Relaxed structures: TiVO4

In TiVO4, every V atom was replaced by Sn or Hf. Each began in the structure of TiVO4, and the atoms and the lattice relaxed within its symmetry.

TiVO4 (P212121), spin-polarized, relaxed in PBEsol:
{"group": "P2_12_12_1", "cell": {"a": 5.082, "b": 5.377, "c": 9.018}, "sites": [["O", "4a", 0.0561, 0.0932, 0.7453], ["O", "4a", 0.0639, 0.6113, 0.2616], ["O", "4a", 0.2042, 0.8507, 0.5168], ["O", "4a", 0.2199, 0.3594, 0.4791], ["Ti", "4a", 0.1058, 0.8561, 0.1199], ["V", "4a", 0.1028, 0.3475, 0.8757]]}

TiVO4 (P212121), spin-polarized, relaxed in HSE06:
{"group": "P2_12_12_1", "cell": {"a": 5.116, "b": 5.366, "c": 9.079}, "sites": [["O", "4a", 0.0618, 0.106, 0.7458], ["O", "4a", 0.0621, 0.6095, 0.2612], ["O", "4a", 0.2119, 0.8647, 0.5212], ["O", "4a", 0.2246, 0.3649, 0.4777], ["Ti", "4a", 0.0948, 0.8546, 0.1188], ["V", "4a", 0.1094, 0.3343, 0.8759]]}

TiVO4 (P212121), spin-polarized, relaxed in HSEsol:
{"group": "P2_12_12_1", "cell": {"a": 5.074, "b": 5.326, "c": 9.018}, "sites": [["O", "4a", 0.061, 0.1056, 0.7449], ["O", "4a", 0.0615, 0.6096, 0.2614], ["O", "4a", 0.2115, 0.8638, 0.5209], ["O", "4a", 0.225, 0.3655, 0.4781], ["Ti", "4a", 0.097, 0.8546, 0.1188], ["V", "4a", 0.1099, 0.3358, 0.8761]]}

TiSnO4 (P212121), relaxed in PBEsol:
{"group": "P2_12_12_1", "cell": {"a": 5.327, "b": 5.584, "c": 9.47}, "sites": [["O", "4a", 0.0702, 0.5934, 0.2556], ["O", "4a", 0.0907, 0.0958, 0.7323], ["O", "4a", 0.2118, 0.3578, 0.482], ["O", "4a", 0.2347, 0.8759, 0.5226], ["Sn", "4a", 0.1084, 0.3527, 0.8827], ["Ti", "4a", 0.1068, 0.8351, 0.1221]]}

TiSnO4 (P212121), relaxed in r2SCAN:
{"group": "P2_12_12_1", "cell": {"a": 5.327, "b": 5.585, "c": 9.46}, "sites": [["O", "4a", 0.0703, 0.5941, 0.2562], ["O", "4a", 0.0877, 0.0968, 0.7327], ["O", "4a", 0.212, 0.3585, 0.4822], ["O", "4a", 0.2326, 0.8744, 0.5219], ["Sn", "4a", 0.1087, 0.3533, 0.8826], ["Ti", "4a", 0.1084, 0.8364, 0.1222]]}

TiSnO4 (P212121), relaxed in HSE06:
{"group": "P2_12_12_1", "cell": {"a": 5.317, "b": 5.567, "c": 9.431}, "sites": [["O", "4a", 0.0706, 0.5946, 0.2564], ["O", "4a", 0.0887, 0.098, 0.7321], ["O", "4a", 0.2121, 0.3581, 0.4822], ["O", "4a", 0.2331, 0.8742, 0.5223], ["Sn", "4a", 0.1086, 0.3537, 0.8827], ["Ti", "4a", 0.1087, 0.8364, 0.1225]]}

TiSnO4 (P212121), relaxed in HSEsol:
{"group": "P2_12_12_1", "cell": {"a": 5.281, "b": 5.526, "c": 9.374}, "sites": [["O", "4a", 0.0702, 0.5932, 0.2565], ["O", "4a", 0.0888, 0.0976, 0.7324], ["O", "4a", 0.2123, 0.3584, 0.4825], ["O", "4a", 0.234, 0.8749, 0.5222], ["Sn", "4a", 0.1081, 0.3536, 0.8827], ["Ti", "4a", 0.1073, 0.8368, 0.1226]]}

HfTiO4 (P212121), relaxed in PBEsol:
{"group": "P2_12_12_1", "cell": {"a": 5.329, "b": 5.599, "c": 9.471}, "sites": [["Hf", "4a", 0.1094, 0.363, 0.8851], ["O", "4a", 0.0643, 0.5831, 0.2537], ["O", "4a", 0.0834, 0.1138, 0.7335], ["O", "4a", 0.2044, 0.3499, 0.4818], ["O", "4a", 0.2384, 0.8701, 0.5258], ["Ti", "4a", 0.1114, 0.8374, 0.1263]]}

HfTiO4 (P212121), relaxed in r2SCAN:
{"group": "P2_12_12_1", "cell": {"a": 5.345, "b": 5.612, "c": 9.493}, "sites": [["Hf", "4a", 0.1089, 0.3618, 0.8849], ["O", "4a", 0.0653, 0.5836, 0.2537], ["O", "4a", 0.0842, 0.1128, 0.7334], ["O", "4a", 0.2052, 0.3511, 0.482], ["O", "4a", 0.2378, 0.8705, 0.5253], ["Ti", "4a", 0.1118, 0.8368, 0.126]]}

HfTiO4 (P212121), relaxed in HSE06:
{"group": "P2_12_12_1", "cell": {"a": 5.344, "b": 5.6, "c": 9.48}, "sites": [["Hf", "4a", 0.109, 0.3623, 0.8849], ["O", "4a", 0.0662, 0.5842, 0.254], ["O", "4a", 0.0867, 0.113, 0.7327], ["O", "4a", 0.2049, 0.3513, 0.4818], ["O", "4a", 0.2392, 0.8718, 0.5257], ["Ti", "4a", 0.1117, 0.838, 0.1262]]}

HfTiO4 (P212121), relaxed in HSEsol:
{"group": "P2_12_12_1", "cell": {"a": 5.313, "b": 5.559, "c": 9.409}, "sites": [["Hf", "4a", 0.1085, 0.3636, 0.8849], ["O", "4a", 0.0663, 0.5823, 0.254], ["O", "4a", 0.0868, 0.1128, 0.7333], ["O", "4a", 0.2044, 0.3503, 0.4819], ["O", "4a", 0.2406, 0.8719, 0.526], ["Ti", "4a", 0.1099, 0.84, 0.1264]]}

TiSnO4 (P212121), held on the lattice of TiVO4, relaxed in PBEsol (doubtful: the cells may differ in a second way, such as a distortion that only some of them made, so their differences needn't come from the stated change):
{"group": "P2_12_12_1", "cell": {"a": 5.085, "b": 5.375, "c": 9.016}, "sites": [["O", "4a", 0.0351, 0.6096, 0.2759], ["O", "4a", 0.0647, 0.1174, 0.7118], ["O", "4a", 0.1874, 0.4338, 0.5137], ["O", "4a", 0.1964, 0.9543, 0.4825], ["Sn", "4a", 0.0949, 0.3199, 0.8889], ["Ti", "4a", 0.0902, 0.8043, 0.1143]]}

TiSnO4 (P212121), held on the lattice of TiVO4, relaxed in r2SCAN:
{"group": "P2_12_12_1", "cell": {"a": 5.125, "b": 5.38, "c": 9.111}, "sites": [["O", "4a", 0.0664, 0.5775, 0.2523], ["O", "4a", 0.0836, 0.0919, 0.7369], ["O", "4a", 0.2038, 0.3682, 0.4895], ["O", "4a", 0.231, 0.8853, 0.5169], ["Sn", "4a", 0.1087, 0.3527, 0.8838], ["Ti", "4a", 0.1054, 0.8339, 0.1226]]}

TiSnO4 (P212121), held on the lattice of TiVO4, relaxed in HSE06:
{"group": "P2_12_12_1", "cell": {"a": 5.115, "b": 5.366, "c": 9.083}, "sites": [["O", "4a", 0.0622, 0.5824, 0.2543], ["O", "4a", 0.0816, 0.095, 0.7348], ["O", "4a", 0.2019, 0.3707, 0.4906], ["O", "4a", 0.2275, 0.8887, 0.5147], ["Sn", "4a", 0.1099, 0.352, 0.8838], ["Ti", "4a", 0.1065, 0.8342, 0.1221]]}

TiSnO4 (P212121), held on the lattice of TiVO4, relaxed in HSEsol:
{"group": "P2_12_12_1", "cell": {"a": 5.076, "b": 5.323, "c": 9.022}, "sites": [["O", "4a", 0.0545, 0.5885, 0.2584], ["O", "4a", 0.0759, 0.0994, 0.7309], ["O", "4a", 0.196, 0.3833, 0.4961], ["O", "4a", 0.2189, 0.9014, 0.5078], ["Sn", "4a", 0.1104, 0.347, 0.8847], ["Ti", "4a", 0.1065, 0.8301, 0.1205]]}
